Relaxed structures: VRh

In VRh, every V atom was replaced by Cr, Mn or Ta. Each began in the structure of VRh, and the atoms and the lattice relaxed within its symmetry.

VRh (P4/mmm), relaxed in OFR2 (VASP):
{"group": "P4/mmm", "cell": {"a": 2.708, "c": 3.62}, "sites": [["Rh", "1d", 0.5, 0.5, 0.5], ["V", "1a", 0, 0, 0]]}

VRh (P4/mmm), relaxed in HSE12 (our DFT code):
{"group": "P4/mmm", "cell": {"a": 2.686, "c": 3.63}, "sites": [["Rh", "1d", 0.5, 0.5, 0.5], ["V", "1a", 0, 0, 0]]}

CrRh (P4/mmm), relaxed in OFR2 (VASP):
{"group": "P4/mmm", "cell": {"a": 2.611, "c": 3.648}, "sites": [["Cr", "1a", 0, 0, 0], ["Rh", "1d", 0.5, 0.5, 0.5]]}

CrRh (P4/mmm), relaxed in r2SCAN+rVV10 (our DFT code):
{"group": "P4/mmm", "cell": {"a": 2.616, "c": 3.653}, "sites": [["Cr", "1a", 0, 0, 0], ["Rh", "1d", 0.5, 0.5, 0.5]]}

CrRh (P4/mmm), relaxed in HSE12 (our DFT code):
{"group": "P4/mmm", "cell": {"a": 2.601, "c": 3.647}, "sites": [["Cr", "1a", 0, 0, 0], ["Rh", "1d", 0.5, 0.5, 0.5]]}

MnRh (P4/mmm), spin-polarized, relaxed in r2SCAN (our DFT code):
{"group": "P4/mmm", "cell": {"a": 3.022, "c": 3.026}, "sites": [["Mn", "1a", 0, 0, 0], ["Rh", "1d", 0.5, 0.5, 0.5]]}

MnRh (started in P4/mmm), spin-polarized, relaxed in PBEsol (our DFT code):
{"group": "Pm-3m", "cell": {"a": 2.987}, "sites": [["Mn", "1a", 0, 0, 0], ["Rh", "1b", 0.5, 0.5, 0.5]]}

MnRh (P4/mmm), spin-polarized, relaxed in LDA (VASP):
{"group": "P4/mmm", "cell": {"a": 2.952, "c": 2.953}, "sites": [["Mn", "1a", 0, 0, 0], ["Rh", "1d", 0.5, 0.5, 0.5]]}

MnRh (P4/mmm), spin-polarized, relaxed in OFR2 (VASP):
{"group": "P4/mmm", "cell": {"a": 2.995, "c": 3.005}, "sites": [["Mn", "1a", 0, 0, 0], ["Rh", "1d", 0.5, 0.5, 0.5]]}

MnRh (P4/mmm), spin-polarized, relaxed in r2SCAN+rVV10 (our DFT code):
{"group": "P4/mmm", "cell": {"a": 3.011, "c": 3.015}, "sites": [["Mn", "1a", 0, 0, 0], ["Rh", "1d", 0.5, 0.5, 0.5]]}

MnRh (P4/mmm), spin-polarized, relaxed in HSE12 (our DFT code):
{"group": "P4/mmm", "cell": {"a": 3.084, "c": 3.093}, "sites": [["Mn", "1a", 0, 0, 0], ["Rh", "1d", 0.5, 0.5, 0.5]]}

MnRh (P4/mmm), spin-polarized, relaxed in HSE06 (our DFT code):
{"group": "P4/mmm", "cell": {"a": 3.081, "c": 3.088}, "sites": [["Mn", "1a", 0, 0, 0], ["Rh", "1d", 0.5, 0.5, 0.5]]}

TaRh (P4/mmm), relaxed in OFR2 (VASP):
{"group": "P4/mmm", "cell": {"a": 2.845, "c": 3.819}, "sites": [["Rh", "1d", 0.5, 0.5, 0.5], ["Ta", "1a", 0, 0, 0]]}

TaRh (P4/mmm), relaxed in r2SCAN+rVV10 (our DFT code):
{"group": "P4/mmm", "cell": {"a": 2.848, "c": 3.816}, "sites": [["Rh", "1d", 0.5, 0.5, 0.5], ["Ta", "1a", 0, 0, 0]]}

TaRh (P4/mmm), relaxed in HSE12 (our DFT code):
{"group": "P4/mmm", "cell": {"a": 2.849, "c": 3.808}, "sites": [["Rh", "1d", 0.5, 0.5, 0.5], ["Ta", "1a", 0, 0, 0]]}

TaRh (P4/mmm), held on the lattice of VRh, relaxed in r2SCAN (our DFT code):
{"group": "P4/mmm", "cell": {"a": 2.719, "c": 3.624}, "sites": [["Rh", "1d", 0.5, 0.5, 0.5], ["Ta", "1a", 0, 0, 0]]}

TaRh (P4/mmm), held on the lattice of VRh, relaxed in PBEsol (our DFT code):
{"group": "P4/mmm", "cell": {"a": 2.701, "c": 3.615}, "sites": [["Rh", "1d", 0.5, 0.5, 0.5], ["Ta", "1a", 0, 0, 0]]}

TaRh (P4/mmm), held on the lattice of VRh, relaxed in LDA (VASP):
{"group": "P4/mmm", "cell": {"a": 2.679, "c": 3.595}, "sites": [["Rh", "1d", 0.5, 0.5, 0.5], ["Ta", "1a", 0, 0, 0]]}

TaRh (P4/mmm), held on the lattice of VRh, relaxed in OFR2 (VASP):
{"group": "P4/mmm", "cell": {"a": 2.708, "c": 3.62}, "sites": [["Rh", "1d", 0.5, 0.5, 0.5], ["Ta", "1a", 0, 0, 0]]}

TaRh (P4/mmm), held on the lattice of VRh, relaxed in r2SCAN+rVV10 (our DFT code):
{"group": "P4/mmm", "cell": {"a": 2.711, "c": 3.615}, "sites": [["Rh", "1d", 0.5, 0.5, 0.5], ["Ta", "1a", 0, 0, 0]]}

TaRh (P4/mmm), held on the lattice of VRh, relaxed in HSE12 (our DFT code):
{"group": "P4/mmm", "cell": {"a": 2.686, "c": 3.63}, "sites": [["Rh", "1d", 0.5, 0.5, 0.5], ["Ta", "1a", 0, 0, 0]]}

TaRh (P4/mmm), held on the lattice of VRh, relaxed in HSE06 (our DFT code):
{"group": "P4/mmm", "cell": {"a": 2.693, "c": 3.633}, "sites": [["Rh", "1d", 0.5, 0.5, 0.5], ["Ta", "1a", 0, 0, 0]]}
